Relaxed structures: SmNbO4

Films of SmNbO4 were cut with (010) or (110) faces. Each has the bulk's composition, and bare surfaces. The in-plane lattice was held at the bulk's, and all atoms relaxed.

The (110) surface of SmNbO4 (C2/c), 9.7 Å film, spin-polarized, relaxed in PBEsol:
24
Lattice="5.0945 0 0 -2.3115 6.1338 0 0 0 21.4108" pbc="T T F"
O 2.412 3.071 6.411
Sm -1.166 4.849 6.787
O 0.227 0.851 7.022
O 2.716 0.323 7.312
Nb 1.493 2.144 7.686
O 0.203 3.551 7.958
Nb 3.986 0.263 8.749
O 2.842 4.891 8.654
O 2.716 2.062 9.23
O 0.138 1.473 9.617
O 0.543 5.61 10.005
Sm -0.79 3.627 10.125
Sm 1.733 1.076 11.285
O -1.911 5.227 11.405
O 0.805 3.23 11.794
O 3.321 2.641 12.181
Nb 2.052 4.44 12.662
O 0.884 5.945 12.757
O 0.74 1.152 13.453
Nb -0.55 2.559 13.725
O 3.322 4.38 14.099
O 0.716 3.852 14.388
Sm -0.202 5.988 14.624
O 3.626 1.632 15
